Relaxed structures: V2WNb2C5

In V2WNb2C5, every Nb atom was replaced by Ti, Mo, Hf or Ta. Each began in the structure of V2WNb2C5, and the atoms and the lattice relaxed within its symmetry.

V2WNb2C5 (R-3m), relaxed in PBE (Quantum ESPRESSO):
{"group": "R-3m", "cell": {"a": 3.075, "c": 37.443}, "sites": [["C", "3a", 0, 0, 0], ["C", "6c", 0, 0, 0.2004], ["C", "6c", 0, 0, 0.3954], ["Nb", "6c", 0, 0, 0.097], ["V", "6c", 0, 0, 0.3022], ["W", "3b", 0, 0, 0.5]]}

V2WNb2C5 (R-3m), relaxed in rev-vdW-DF2 (CP2K):
{"group": "R-3m", "cell": {"a": 3.073, "c": 37.449}, "sites": [["C", "3a", 0, 0, 0], ["C", "6c", 0, 0, 0.2], ["C", "6c", 0, 0, 0.3952], ["Nb", "6c", 0, 0, 0.0971], ["V", "6c", 0, 0, 0.3022], ["W", "3b", 0, 0, 0.5]]}

V2WTi2C5 (R-3m), relaxed in rev-vdW-DF2 (CP2K):
{"group": "R-3m", "cell": {"a": 3.013, "c": 36.899}, "sites": [["C", "3a", 0, 0, 0], ["C", "6c", 0, 0, 0.2013], ["C", "6c", 0, 0, 0.3972], ["Ti", "6c", 0, 0, 0.0977], ["V", "6c", 0, 0, 0.3023], ["W", "3b", 0, 0, 0.5]]}

V2WMo2C5 (R-3m), unstable to distortion according to a learned potential, relaxed in rev-vdW-DF2 (CP2K):
{"group": "R-3m", "cell": {"a": 3.026, "c": 37.343}, "sites": [["C", "3a", 0, 0, 0], ["C", "6c", 0, 0, 0.2007], ["C", "6c", 0, 0, 0.3959], ["Mo", "6c", 0, 0, 0.0967], ["V", "6c", 0, 0, 0.3015], ["W", "3b", 0, 0, 0.5]]}

V2WHf2C5 (R-3m), relaxed in rev-vdW-DF2 (CP2K):
{"group": "R-3m", "cell": {"a": 3.11, "c": 37.727}, "sites": [["C", "3a", 0, 0, 0], ["C", "6c", 0, 0, 0.1997], ["C", "6c", 0, 0, 0.3946], ["Hf", "6c", 0, 0, 0.0968], ["V", "6c", 0, 0, 0.304], ["W", "3b", 0, 0, 0.5]]}

V2WTa2C5 (R-3m), unstable to distortion according to a learned potential, relaxed in PBE (Quantum ESPRESSO):
{"group": "R-3m", "cell": {"a": 3.078, "c": 37.358}, "sites": [["C", "3a", 0, 0, 0], ["C", "6c", 0, 0, 0.2009], ["C", "6c", 0, 0, 0.3959], ["Ta", "6c", 0, 0, 0.097], ["V", "6c", 0, 0, 0.3025], ["W", "3b", 0, 0, 0.5]]}

V2WTa2C5 (R-3m), unstable to distortion according to a learned potential, relaxed in rev-vdW-DF2 (CP2K):
{"group": "R-3m", "cell": {"a": 3.069, "c": 37.199}, "sites": [["C", "3a", 0, 0, 0], ["C", "6c", 0, 0, 0.2008], ["C", "6c", 0, 0, 0.3962], ["Ta", "6c", 0, 0, 0.0972], ["V", "6c", 0, 0, 0.3024], ["W", "3b", 0, 0, 0.5]]}

V2WMo2C5 (R-3m), held on the lattice of V2WNb2C5, relaxed in PBEsol (VASP):
{"group": "R-3m", "cell": {"a": 3.05, "c": 37.132}, "sites": [["C", "3a", 0, 0, 0], ["C", "6c", 0, 0, 0.201], ["C", "6c", 0, 0, 0.3962], ["Mo", "6c", 0, 0, 0.0964], ["V", "6c", 0, 0, 0.301], ["W", "3b", 0, 0, 0.5]]}

V2WMo2C5 (R-3m), held on the lattice of V2WNb2C5, relaxed in rev-vdW-DF2 (CP2K):
{"group": "R-3m", "cell": {"a": 3.073, "c": 37.45}, "sites": [["C", "3a", 0, 0, 0], ["C", "6c", 0, 0, 0.2005], ["C", "6c", 0, 0, 0.3962], ["Mo", "6c", 0, 0, 0.0967], ["V", "6c", 0, 0, 0.3012], ["W", "3b", 0, 0, 0.5]]}
